Trigonal Sc6UO12 from first principles

Sc6UO12 was built from La6UO12 (R-3) by replacing La by Gd, then replacing Gd by Sc.

The geometry is from PBEsol (our DFT code, 420 eV cutoff) under symmetry constraints. Single-point runs followed with the hybrid HSE06 (VASP) and PBEsol+SOC (VASP).

Computing times, on virtual CPUs of a shared Intel Xeon server
Method | k-points | One run
PBEsol (our DFT code) | 4×4×4 | 64 s on 1 CPU
PBEsol+SOC (VASP) | 4×4×4 | not given
r2SCAN (VASP) | 4×4×4 | not given
r2SCANh (VASP) | 2×2×2 | not given
HSE06 (VASP) | 2×2×2 | not given
One run is the wall time to compute the 19-atom cell from scratch, at fixed geometry with those k-points, plus any analysis of its bands, orbitals and charges, which differs between methods.

Spin-orbit coupling is strong in a 5f shell, and a method leaves it out unless its name or settings say otherwise. Spin-orbit coupling splits 5f bands by about 1 eV, so the gaps, masses and densities of states of a method without it are rough. PBEsol: Without a Hubbard U, the 5f levels lie too near the Fermi level, and PBEsol's volumes for magnetic 5f compounds are typically 4 to 5% below the measured ones. HSE06: A partly filled 5f shell can settle in one of several states, which need not be the lowest, nor the same in every cell. PBEsol+SOC: Without a Hubbard U, the 5f levels lie too near the Fermi level.

Property | Method and value
Band gap (eV) | PBEsol gives 2.13, HSE06 gives 3.96, PBEsol+SOC gives 1.76
Formation energy (eV/atom) | PBEsol gives −3.528
Volume per atom (Å³) | PBEsol gives 11.72
Bulk modulus (GPa) | PBEsol gives 166

In PBEsol the gap is indirect; the valence edge is mainly O p; the conduction edge is mainly U f.

At 0 K, PBEsol finds no imaginary vibration at the zone centre.

data_Sc6UO12
_symmetry_space_group_name_H-M 'R-3'
_symmetry_Int_Tables_number 148
_cell_length_a 9.391
_cell_length_b 9.391
_cell_length_c 8.747
_cell_angle_alpha 90
_cell_angle_beta 90
_cell_angle_gamma 120
loop_
_atom_site_label
_atom_site_fract_x
_atom_site_fract_y
_atom_site_fract_z
O1 0.0227 0.2131 0.392
O2 0.1972 0.1763 0.1226
Sc1 0.3055 0.4212 0.0313
U1 0 0 0